Relaxed structures: Pb7Se5Te2

One point defect at a time was put into Pb7Se5Te2: Se vacancy (site 3 of 3); Te vacancy; Pb vacancy (site 4 of 4). The perfect cell has 42 atoms. Its lattice was held, and the atoms relaxed.

Pb7Se5Te2 (C2/m), relaxed in r2SCAN:
{"group": "C2/m", "cell": {"a": 7.691, "b": 4.44, "c": 25.491, "beta": 95.77}, "sites": [["Pb", "2a", 0, 0, 0], ["Pb", "4i", 0.0689, 0.5, 0.707], ["Pb", "4i", 0.1437, 0, 0.431], ["Pb", "4i", 0.2186, 0.5, 0.1555], ["Se", "2d", 0, 0.5, 0.5], ["Se", "4i", 0.0747, 0, 0.2238], ["Se", "4i", 0.2127, 0, 0.6382], ["Te", "4i", 0.1407, 0.5, 0.9224]]}

Pb7Se5Te2 (C2/m), relaxed in r2SCAN+rVV10:
{"group": "C2/m", "cell": {"a": 7.644, "b": 4.413, "c": 25.325, "beta": 95.77}, "sites": [["Pb", "2a", 0, 0, 0], ["Pb", "4i", 0.0689, 0.5, 0.7069], ["Pb", "4i", 0.1437, 0, 0.431], ["Pb", "4i", 0.2187, 0.5, 0.1557], ["Se", "2d", 0, 0.5, 0.5], ["Se", "4i", 0.0748, 0, 0.224], ["Se", "4i", 0.2127, 0, 0.6381], ["Te", "4i", 0.1407, 0.5, 0.9223]]}

A neutral Se vacancy (site 3 of 3) in Pb7Se5Te2 (C2/m), 42-atom cell, relaxed in r2SCAN:
41
Lattice="0 7.691 0 6.6606 3.8455 0 -2.2202 -1.2818 -25.3622" pbc="T T T"
Pb 0.001 2.563 -25.332
Pb 4.44 2.565 -25.332
Pb 2.225 6.412 -25.345
Te 2.22 1.289 -23.29
Te -0.001 5.127 -23.279
Te 4.446 5.124 -23.29
Pb 4.521 7.737 -21.353
Pb -0.071 0.044 -21.349
Pb 2.223 3.762 -21.349
Se -0.001 2.572 -19.632
Se 4.447 10.25 -19.632
Pb 0.235 5.263 -18.052
Pb 4.223 5.249 -18.031
Pb 2.217 8.724 -18.031
Se 2.222 3.882 -16.229
Se 0.033 7.674 -16.229
Se 4.395 7.665 -16.225
Pb -0.004 2.564 -14.511
Pb 2.218 6.408 -14.532
Pb 4.439 10.251 -14.511
Se 2.219 1.326 -12.702
Se -0.044 5.102 -12.7
Se 4.478 5.104 -12.702
Pb -0.012 0.005 -10.995
Pb 2.219 3.833 -10.995
Pb 4.448 7.695 -10.996
Se -0.001 2.561 -9.174
Se 4.438 2.564 -9.174
Se 2.218 6.408 -9.147
Pb 0.009 5.132 -7.468
Pb 4.429 5.134 -7.467
Pb 2.22 8.959 -7.467
Se 2.219 3.849 -5.634
Se 0.003 7.689 -5.634
Se 4.437 7.689 -5.632
Pb 2.22 6.409 -3.95
Pb 0.001 2.561 -3.95
Pb 4.439 2.566 -3.95
Te 2.221 1.284 -1.899
Te -0.002 5.126 -1.898
Te 4.443 5.127 -1.899

A neutral Se vacancy (site 3 of 3) in Pb7Se5Te2 (C2/m), 42-atom cell, relaxed in PBEsol:
41
Lattice="0 7.5915 0 6.5744 3.7958 0 -2.1915 -1.2652 -25.0399" pbc="T T T"
Pb 0 2.527 -25.02
Pb 4.38 2.532 -25.02
Pb 2.201 6.332 -24.943
Te 2.188 1.295 -22.994
Te -0.02 5.05 -22.986
Te 4.407 5.043 -22.994
Pb 2.192 3.826 -21.056
Pb 0.026 7.577 -21.056
Pb 4.376 7.588 -21.071
Se -0.003 2.536 -19.41
Se 4.386 10.117 -19.41
Pb 0.096 5.117 -17.799
Pb 4.287 5.112 -17.788
Pb 2.188 8.748 -17.788
Se -0.028 0.019 -16.057
Se 2.194 3.762 -16.057
Se 4.405 7.604 -16.062
Pb -0.003 2.531 -14.304
Pb 2.188 6.324 -14.342
Pb 4.382 10.119 -14.304
Se -0.001 5.061 -12.562
Se 4.382 5.061 -12.563
Se 2.191 8.856 -12.563
Pb -0.007 0.003 -10.836
Pb 2.191 3.788 -10.836
Pb 4.386 7.593 -10.837
Se 0.001 2.528 -9.066
Se 4.382 2.532 -9.066
Se 2.19 6.326 -9.068
Pb -0.001 5.06 -7.356
Pb 4.378 5.068 -7.355
Pb 2.195 8.849 -7.355
Se 2.19 3.796 -5.58
Se 0 7.59 -5.58
Se 4.382 7.591 -5.572
Pb 0.007 2.524 -3.885
Pb 4.381 2.54 -3.885
Pb 2.186 6.323 -3.887
Te -0.008 5.056 -1.882
Te 4.383 5.069 -1.883
Te 2.199 8.852 -1.883

A neutral Te vacancy in Pb7Se5Te2 (C2/m), 42-atom cell, relaxed in r2SCAN:
41
Lattice="0 7.691 0 6.6606 3.8455 0 -2.2202 -1.2818 -25.3622" pbc="T T T"
Pb 0.322 2.377 -25.282
Pb 4.121 2.379 -25.279
Pb 2.219 6.782 -25.282
Te 0.001 5.131 -23.474
Te 4.444 5.126 -23.474
Pb -0.099 -0.057 -21.485
Pb 2.22 3.956 -21.484
Pb 4.536 7.636 -21.484
Se -0.091 2.621 -19.778
Se 4.532 2.616 -19.783
Se 2.224 6.302 -19.778
Pb 0 5.126 -17.957
Pb 4.44 5.128 -17.957
Pb 2.219 1.281 -17.88
Se 0.052 0.03 -16.245
Se 2.22 3.795 -16.245
Se 4.396 7.716 -16.245
Pb 0.007 2.557 -14.403
Pb 4.428 2.556 -14.403
Pb 2.218 6.418 -14.403
Se 2.225 1.285 -12.729
Se 0 5.13 -12.711
Se 4.443 5.126 -12.711
Pb -0.023 -0.013 -10.884
Pb 2.223 3.853 -10.883
Pb 4.448 7.69 -10.883
Se -0.001 2.567 -9.188
Se 4.444 2.566 -9.204
Se 2.223 6.407 -9.188
Pb 2.212 1.277 -7.372
Pb 0.002 5.121 -7.373
Pb 4.436 5.132 -7.373
Se 0.028 0.016 -5.674
Se 2.198 3.857 -5.677
Se 4.439 7.666 -5.677
Pb -0.003 2.564 -3.931
Pb 2.219 6.406 -3.931
Pb 4.442 2.565 -3.75
Te 2.184 1.261 -1.932
Te 0.039 5.105 -1.933
Te 4.441 5.172 -1.933

A neutral Te vacancy in Pb7Se5Te2 (C2/m), 42-atom cell, relaxed in PBEsol:
41
Lattice="0 7.5915 0 6.5744 3.7958 0 -2.1915 -1.2652 -25.0399" pbc="T T T"
Pb 0.244 2.39 -24.945
Pb 4.155 2.399 -24.948
Pb 2.192 6.607 -24.945
Te 0.001 5.064 -23.171
Te 4.386 5.06 -23.171
Pb -0.028 -0.016 -21.218
Pb 2.192 3.818 -21.222
Pb 4.402 7.58 -21.222
Se -0.059 2.567 -19.528
Se 4.439 2.563 -19.533
Se 2.194 6.257 -19.528
Pb 2.187 1.263 -17.738
Pb 0.001 5.06 -17.729
Pb 4.382 5.062 -17.729
Se 0.026 0.015 -16.036
Se 2.191 3.769 -16.035
Se 4.359 7.604 -16.035
Pb -0.004 2.532 -14.25
Pb 4.382 2.53 -14.251
Pb 2.191 6.322 -14.25
Se 2.193 1.266 -12.549
Se 0 5.062 -12.542
Se 4.384 5.061 -12.542
Pb -0.005 -0.003 -10.771
Pb 2.192 3.793 -10.771
Pb 4.381 7.593 -10.771
Se -0.001 2.532 -9.058
Se 4.384 2.531 -9.056
Se 2.192 6.325 -9.058
Pb 2.187 1.263 -7.297
Pb 0.002 5.058 -7.295
Pb 4.381 5.064 -7.295
Se -0.008 -0.004 -5.569
Se 2.2 3.789 -5.573
Se 4.382 7.602 -5.573
Pb -0.003 2.533 -3.891
Pb 2.192 6.323 -3.891
Pb 4.388 2.534 -3.707
Te 2.113 1.22 -1.866
Te 0.081 5.013 -1.87
Te 4.382 5.155 -1.87

A neutral Pb vacancy (site 4 of 4) in Pb7Se5Te2 (C2/m), 42-atom cell, relaxed in r2SCAN:
{"group": "C2/m", "cell": {"a": 7.691, "b": 13.321, "c": 25.491, "beta": 95.77}, "sites": [["Pb", "4g", 0, 0.3331, 0], ["Pb", "4i", 0.0741, 0.5, 0.7097], ["Pb", "4i", 0.1443, 0, 0.4299], ["Pb", "4i", 0.2076, 0.5, 0.1498], ["Pb", "8j", 0.0672, 0.1633, 0.71], ["Pb", "8j", 0.1429, 0.333, 0.4301], ["Pb", "8j", 0.2211, 0.171, 0.15], ["Se", "2d", 0, 0.5, 0.5], ["Se", "4h", 0, 0.1691, 0.5], ["Se", "4i", 0.0727, 0, 0.2247], ["Se", "4i", 0.211, 0, 0.6384], ["Se", "8j", 0.0743, 0.3329, 0.2229], ["Se", "8j", 0.2145, 0.3348, 0.6382], ["Te", "4i", 0.1426, 0.5, 0.9241], ["Te", "8j", 0.1415, 0.1653, 0.9235]]}

A neutral Pb vacancy (site 4 of 4) in Pb7Se5Te2 (C2/m), 42-atom cell, relaxed in PBEsol:
{"group": "C2/m", "cell": {"a": 7.592, "b": 13.149, "c": 25.167, "beta": 95.77}, "sites": [["Pb", "4g", 0, 0.333, 0], ["Pb", "4i", 0.0738, 0.5, 0.71], ["Pb", "4i", 0.1441, 0, 0.4301], ["Pb", "4i", 0.2075, 0.5, 0.1501], ["Pb", "8j", 0.0676, 0.1637, 0.7102], ["Pb", "8j", 0.1428, 0.3331, 0.4299], ["Pb", "8j", 0.2214, 0.1712, 0.15], ["Se", "2d", 0, 0.5, 0.5], ["Se", "4h", 0, 0.1683, 0.5], ["Se", "4i", 0.0728, 0, 0.2231], ["Se", "4i", 0.2115, 0, 0.6385], ["Se", "8j", 0.0743, 0.3328, 0.2229], ["Se", "8j", 0.2142, 0.3341, 0.6386], ["Te", "4i", 0.1454, 0.5, 0.9246], ["Te", "8j", 0.1399, 0.1634, 0.9241]]}

A neutral Pb vacancy (site 4 of 4) in Pb7Se5Te2 (C2/m), 42-atom cell, relaxed in r2SCAN+rVV10:
{"group": "C2/m", "cell": {"a": 7.644, "b": 13.239, "c": 25.325, "beta": 95.77}, "sites": [["Pb", "4g", 0, 0.3331, 0], ["Pb", "4i", 0.0743, 0.5, 0.71], ["Pb", "4i", 0.1441, 0, 0.43], ["Pb", "4i", 0.2078, 0.5, 0.1498], ["Pb", "8j", 0.0672, 0.1637, 0.7101], ["Pb", "8j", 0.1431, 0.3332, 0.4299], ["Pb", "8j", 0.2213, 0.1714, 0.1497], ["Se", "2d", 0, 0.5, 0.5], ["Se", "4h", 0, 0.1687, 0.5], ["Se", "4i", 0.0735, 0, 0.2237], ["Se", "4i", 0.211, 0, 0.6386], ["Se", "8j", 0.0745, 0.3331, 0.2228], ["Se", "8j", 0.2141, 0.3344, 0.6384], ["Te", "4i", 0.1449, 0.5, 0.9245], ["Te", "8j", 0.1396, 0.1637, 0.9242]]}
